Crystal record: HfZrAl (Amm2)

This crystal was modelled from Ti2Al (Cmcm) by replacing Ti by Hf, then making a 1 + 1 superlattice of Hf and Zr (001) planes ({0001} on the underlying hexagonal axes).

Our DFT code relaxed the cell in r2SCAN, with our DFT code's soft PAW datasets, plane waves to 500 eV, Gaussian smearing of 0.1 eV. That geometry also served for LDA+SOC (GPAW). A copy was also relaxed with the hybrid HSE06 (our DFT code) and PBEsol (our DFT code).

Computing times, on virtual CPUs of a shared AMD EPYC server
Method | k-points | One run
r2SCAN (our DFT code) | 12×8×12 | 2.7 min on 1 CPU
r2SCAN (VASP) | 12×8×12 | not given
PBEsol (our DFT code) | 12×8×12 | 1.8 min on 1 CPU
LDA+SOC (GPAW) | 12×8×12 | not given
r2SCAN-L (VASP) | 12×8×12 | not given
r2SCAN+SOC (our DFT code) | 12×8×12 | 2.6 min on 4 CPUs
HSE06 (our DFT code) | 11×8×11 | 74 s on 16 CPUs
One run is the wall time to compute the 6-atom cell from scratch, at fixed geometry with those k-points, plus any analysis of its bands, orbitals and charges, which differs between methods.

HSE06 tends to make a metal's bands too wide and its moments too large, so a GGA is often nearer to measurement. The density of states is a broadened average over interpolated bands, and can be 20% or more from the value at the Fermi level itself.

Orthorhombic, Amm2 (No. 38), with a = 4.970 Å, b = 3.198 Å, c = 15.326 Å
Al 2a (0, 0, 0.3944), 2b (1/2, 0, 0.6059)
Zr 2a (0, 0, 0.0638), 2a (0, 0, 0.7339)
Hf 2b (1/2, 0, 0.9346), 2b (1/2, 0, 0.2674)

At 0 K, the machine-learned potential PET-MAD-S 1.6 finds it unstable against strain.

Formation energy (eV/atom): r2SCAN gives −0.288, HSE06 gives −0.283, PBEsol gives −0.275
Volume per atom (Å³): r2SCAN gives 20.30, HSE06 gives 20.45, PBEsol gives 19.74
Density of states within 0.4 eV of E_F (states/eV per atom): r2SCAN gives 0.79, HSE06 gives 0.60, PBEsol gives 0.85, LDA+SOC gives 0.90

It has no band gap in r2SCAN, and the states at the Fermi level are mainly Zr d and Hf d. It has none in HSE06 either.